Relaxed structures: La2Pt

In La2Pt, every Pt atom was replaced by Al or Pd. Each began in the structure of La2Pt, and the atoms and the lattice relaxed within its symmetry.

La2Pt (Pnma), relaxed in mBEEF (VASP):
{"group": "Pnma", "cell": {"a": 7.31, "b": 5.063, "c": 9.1}, "sites": [["La", "4c", 0.0017, 0.75, 0.1639], ["La", "4c", 0.1438, 0.25, 0.4027], ["Pt", "4c", 0.2408, 0.25, 0.0769]]}

La2Al (Pnma), relaxed in PBEsol (VASP):
{"group": "Pnma", "cell": {"a": 6.727, "b": 5.299, "c": 9.807}, "sites": [["Al", "4c", 0.2219, 0.25, 0.0999], ["La", "4c", 0.01, 0.25, 0.8026], ["La", "4c", 0.208, 0.25, 0.4206]]}

La2Al (Pnma), relaxed in mBEEF (VASP):
{"group": "Pnma", "cell": {"a": 6.842, "b": 5.348, "c": 9.856}, "sites": [["Al", "4c", 0.2228, 0.25, 0.0978], ["La", "4c", 0.0001, 0.25, 0.807], ["La", "4c", 0.2111, 0.25, 0.4184]]}

La2Pd (Pnma), relaxed in PBEsol (VASP):
{"group": "Pnma", "cell": {"a": 7.168, "b": 5.137, "c": 8.977}, "sites": [["La", "4c", 0.0053, 0.75, 0.1723], ["La", "4c", 0.1508, 0.25, 0.4037], ["Pd", "4c", 0.2436, 0.25, 0.0771]]}

La2Pd (Pnma), relaxed in mBEEF (VASP):
{"group": "Pnma", "cell": {"a": 7.3, "b": 5.19, "c": 9.074}, "sites": [["La", "4c", 0.0018, 0.25, 0.8339], ["La", "4c", 0.1447, 0.25, 0.4032], ["Pd", "4c", 0.2427, 0.25, 0.0782]]}

La2Al (Pnma), held on the lattice of La2Pt, relaxed in r2SCAN (VASP):
{"group": "Pnma", "cell": {"a": 7.397, "b": 5.099, "c": 9.197}, "sites": [["Al", "4c", 0.244, 0.75, 0.5885], ["La", "4c", 0.0042, 0.75, 0.2097], ["La", "4c", 0.2225, 0.25, 0.4152]]}

La2Al (Pnma), held on the lattice of La2Pt, relaxed in PBEsol (VASP):
{"group": "Pnma", "cell": {"a": 7.256, "b": 5.001, "c": 9.09}, "sites": [["Al", "4c", 0.237, 0.75, 0.5884], ["La", "4c", 0.0054, 0.75, 0.2109], ["La", "4c", 0.2273, 0.25, 0.4145]]}

La2Al (Pnma), held on the lattice of La2Pt, relaxed in mBEEF (VASP):
{"group": "Pnma", "cell": {"a": 7.312, "b": 5.062, "c": 9.099}, "sites": [["Al", "4c", 0.2454, 0.75, 0.5895], ["La", "4c", 0.0078, 0.75, 0.2087], ["La", "4c", 0.2373, 0.25, 0.4172]]}
